Relaxed structures: K2SrTa2O7

In K2SrTa2O7, every Sr atom was replaced by Ca or Ba. Each began in the structure of K2SrTa2O7, and the atoms and the lattice relaxed within its symmetry.

K2SrTa2O7 (I4/mmm), relaxed in r2SCAN+D3(BJ) (our DFT code):
{"group": "I4/mmm", "cell": {"a": 3.969, "c": 21.641}, "sites": [["K", "4e", 0, 0, 0.1934], ["O", "2b", 0, 0, 0.5], ["O", "4e", 0, 0, 0.3174], ["O", "8g", 0, 0.5, 0.088], ["Sr", "2a", 0, 0, 0], ["Ta", "4e", 0, 0, 0.4029]]}

K2SrTa2O7 (I4/mmm), relaxed in SCAN+rVV10 (VASP):
{"group": "I4/mmm", "cell": {"a": 3.965, "c": 21.633}, "sites": [["K", "4e", 0, 0, 0.1935], ["O", "2b", 0, 0, 0.5], ["O", "4e", 0, 0, 0.3172], ["O", "8g", 0, 0.5, 0.0883], ["Sr", "2a", 0, 0, 0], ["Ta", "4e", 0, 0, 0.4026]]}

K2CaTa2O7 (I4/mmm), unstable to distortion according to a learned potential, relaxed in r2SCAN+D3(BJ) (our DFT code):
{"group": "I4/mmm", "cell": {"a": 3.948, "c": 21.533}, "sites": [["Ca", "2a", 0, 0, 0], ["K", "4e", 0, 0, 0.1934], ["O", "2b", 0, 0, 0.5], ["O", "4e", 0, 0, 0.3182], ["O", "8g", 0, 0.5, 0.0853], ["Ta", "4e", 0, 0, 0.4044]]}

K2BaTa2O7 (I4/mmm), relaxed in r2SCAN+D3(BJ) (our DFT code):
{"group": "I4/mmm", "cell": {"a": 4.002, "c": 21.824}, "sites": [["Ba", "2a", 0, 0, 0], ["K", "4e", 0, 0, 0.1935], ["O", "2b", 0, 0, 0.5], ["O", "4e", 0, 0, 0.3162], ["O", "8g", 0, 0.5, 0.092], ["Ta", "4e", 0, 0, 0.4006]]}

K2BaTa2O7 (I4/mmm), relaxed in SCAN+rVV10 (VASP):
{"group": "I4/mmm", "cell": {"a": 3.997, "c": 21.833}, "sites": [["Ba", "2a", 0, 0, 0], ["K", "4e", 0, 0, 0.1936], ["O", "2b", 0, 0, 0.5], ["O", "4e", 0, 0, 0.3163], ["O", "8g", 0, 0.5, 0.092], ["Ta", "4e", 0, 0, 0.4005]]}

K2BaTa2O7 (I4/mmm), held on the lattice of K2SrTa2O7, relaxed in r2SCAN (our DFT code):
{"group": "I4/mmm", "cell": {"a": 3.979, "c": 21.774}, "sites": [["Ba", "2a", 0, 0, 0], ["K", "4e", 0, 0, 0.1939], ["O", "2b", 0, 0, 0.5], ["O", "4e", 0, 0, 0.3156], ["O", "8g", 0, 0.5, 0.0922], ["Ta", "4e", 0, 0, 0.4001]]}

K2BaTa2O7 (I4/mmm), held on the lattice of K2SrTa2O7, relaxed in r2SCAN+D3(BJ) (our DFT code):
{"group": "I4/mmm", "cell": {"a": 3.969, "c": 21.641}, "sites": [["Ba", "2a", 0, 0, 0], ["K", "4e", 0, 0, 0.1939], ["O", "2b", 0, 0, 0.5], ["O", "4e", 0, 0, 0.3148], ["O", "8g", 0, 0.5, 0.0925], ["Ta", "4e", 0, 0, 0.3997]]}
